Relaxed structures: Si3Ge3N8

Biaxial strain was applied to Si3Ge3N8 in the (010) plane. Positive strain is tensile. Indices refer to the conventional cell of the ordered crystal (Pm). On the hexagonal axes of the simpler crystal in which Ge and Si aren't told apart, (010) is of the type {0001}. The atoms and the rest of the lattice relaxed, so that the only stress is the imposed one.

Si3Ge3N8 (Pm), +0.75% biaxial strain in the (010) plane, relaxed in PBEsol (GPAW):
{"group": "Pm", "cell": {"a": 7.903, "b": 2.996, "c": 7.931, "beta": 119.65}, "sites": [["Ge", "1a", 0.59, 0, 0.8218], ["Ge", "1b", 0.4031, 0.5, 0.1719], ["Ge", "1b", 0.8326, 0.5, 0.2377], ["N", "1a", 0.3169, 0, 0.0157], ["N", "1a", 0.322, 0, 0.6606], ["N", "1a", 0.707, 0, 0.6664], ["N", "1a", 0.9844, 0, 0.3028], ["N", "1b", 0.0285, 0.5, 0.6952], ["N", "1b", 0.3048, 0.5, 0.344], ["N", "1b", 0.6636, 0.5, 0.9731], ["N", "1b", 0.6703, 0.5, 0.3428], ["Si", "1a", 0.1683, 0, 0.7614], ["Si", "1a", 0.2365, 0, 0.4117], ["Si", "1b", 0.7721, 0.5, 0.595]]}

Si3Ge3N8 (Pm), +1.5% biaxial strain in the (010) plane, relaxed in PBEsol (GPAW):
{"group": "Pm", "cell": {"a": 7.962, "b": 2.987, "c": 7.99, "beta": 119.65}, "sites": [["Ge", "1a", 0.5898, 0, 0.8206], ["Ge", "1b", 0.4034, 0.5, 0.1731], ["Ge", "1b", 0.8313, 0.5, 0.2368], ["N", "1a", 0.3178, 0, 0.016], ["N", "1a", 0.322, 0, 0.6607], ["N", "1a", 0.7068, 0, 0.6656], ["N", "1a", 0.984, 0, 0.3039], ["N", "1b", 0.0288, 0.5, 0.6955], ["N", "1b", 0.3039, 0.5, 0.3438], ["N", "1b", 0.6645, 0.5, 0.9727], ["N", "1b", 0.6703, 0.5, 0.3427], ["Si", "1a", 0.1694, 0, 0.7622], ["Si", "1a", 0.2353, 0, 0.412], ["Si", "1b", 0.7727, 0.5, 0.5944]]}

Si3Ge3N8 (Pm), +2.25% biaxial strain in the (010) plane, relaxed in PBEsol (GPAW):
{"group": "Pm", "cell": {"a": 8.02, "b": 2.978, "c": 8.049, "beta": 119.65}, "sites": [["Ge", "1a", 0.5896, 0, 0.8195], ["Ge", "1b", 0.4036, 0.5, 0.1742], ["Ge", "1b", 0.8301, 0.5, 0.2361], ["N", "1a", 0.3185, 0, 0.0163], ["N", "1a", 0.322, 0, 0.6607], ["N", "1a", 0.7067, 0, 0.6651], ["N", "1a", 0.9837, 0, 0.3046], ["N", "1b", 0.0291, 0.5, 0.6959], ["N", "1b", 0.3032, 0.5, 0.3435], ["N", "1b", 0.6651, 0.5, 0.9722], ["N", "1b", 0.6703, 0.5, 0.3427], ["Si", "1a", 0.1704, 0, 0.7629], ["Si", "1a", 0.2343, 0, 0.4123], ["Si", "1b", 0.7734, 0.5, 0.594]]}

Si3Ge3N8 (Pm), +2.25% biaxial strain in the (010) plane, other dimensions held, relaxed in PBEsol (GPAW):
{"group": "Pm", "cell": {"a": 8.02, "b": 3.006, "c": 8.049, "beta": 119.65}, "sites": [["Ge", "1a", 0.5902, 0, 0.8195], ["Ge", "1b", 0.4031, 0.5, 0.1743], ["Ge", "1b", 0.8301, 0.5, 0.2356], ["N", "1a", 0.3187, 0, 0.0173], ["N", "1a", 0.3221, 0, 0.6608], ["N", "1a", 0.7074, 0, 0.6648], ["N", "1a", 0.9826, 0, 0.3039], ["N", "1b", 0.03, 0.5, 0.6968], ["N", "1b", 0.302, 0.5, 0.3435], ["N", "1b", 0.6653, 0.5, 0.9712], ["N", "1b", 0.6703, 0.5, 0.3426], ["Si", "1a", 0.1706, 0, 0.7635], ["Si", "1a", 0.2337, 0, 0.412], ["Si", "1b", 0.7738, 0.5, 0.5942]]}
